Computed properties of CSbO3 (R-3m)

CSbO3 was modelled from CBiO3 (C2/m) by replacing Bi by Sb.

How was it computed?
We optimised the atoms and lattice with plane-wave HSE06+D3 in VASP, keeping the symmetry. We then ran MS-B86bl (VASP) on the result. For comparison we relaxed it with r2SCAN+D3(BJ) (our DFT code).

Computing times, on virtual CPUs of a shared Intel Xeon server
Method | k-points | One run
HSE06+D3 (VASP) | 3×3×3 | not given
r2SCAN+D3(BJ) (our DFT code) | 6×6×6 | 58 s on 1 CPU
MS-B86bl (VASP) | 6×6×6 | not given
r2SCAN+D3(BJ)-ATM (our DFT code) | 6×6×6 | 28 s on 1 CPU
Hartree-Fock (VASP) | 3×3×3 | not given
One run is the wall time to compute the 10-atom cell from scratch, at fixed geometry with those k-points, plus any analysis of its bands, orbitals and charges, which differs between methods. Semilocal runs correct the energies, forces and stresses of HSE06+D3 (VASP) for a coarse k-mesh, and a single run's time leaves them out.

A machine-learned potential finds that this structure, once disturbed, distorts and gains at least 25 meV per atom. Spin-orbit coupling is left out of the properties listed below, though the crystal holds Sb. The formation energy's elemental references include diamond-cubic C. HSE06+D3 (VASP): In tests on layered crystals, this functional mostly had a layer's own lattice within 1%, but put the layers 2 to 3% too far apart. MS-B86bl is a meta-GGA “made simple”, meant for molecules on metals. MS-B86bl typically makes a semiconductor's gap 0.8 eV too narrow. The HSE06+D3 k-mesh is coarse, which can put its gap about 0.05 eV off.

Where are the atoms?
The crystal is trigonal (R-3m). Its primitive cell in extended XYZ format, in Å:
10
Lattice="4.2535 -2.4646 -0.3621 4.2535 2.4646 -0.3621 -2.3046 0 6.48" pbc="T T T"
C 2.958 0 1.194
C 3.245 0 4.562
O 1.971 0 4.665
O 4.231 0 1.09
O 3.88 -1.106 4.503
O 2.322 1.106 1.253
O 2.322 -1.106 1.253
O 3.88 1.106 4.503
Sb 0.126 0 1.486
Sb 6.076 0 4.27

What is known of its stability?
At 0 K, HSE06+D3 finds it unstable, with imaginary vibration at the zone centre (down to 168i cm⁻¹).

What does the calculation predict?
Band gap (eV): HSE06+D3 gives 2.66, r2SCAN+D3(BJ) gives 2.11, MS-B86bl gives 1.98
Formation energy (eV/atom): r2SCAN+D3(BJ) gives −1.212
Volume per atom (Å³): HSE06+D3 gives 13.18, r2SCAN+D3(BJ) gives 12.84
Harmonic-mean electron mass (m_e): r2SCAN+D3(BJ) gives 0.391, MS-B86bl gives 0.377

Hartree-Fock typically makes a semiconductor's gap 5.9 eV too wide. Hartree-Fock in the program VASP disagrees on the band gap, giving 8.51 eV.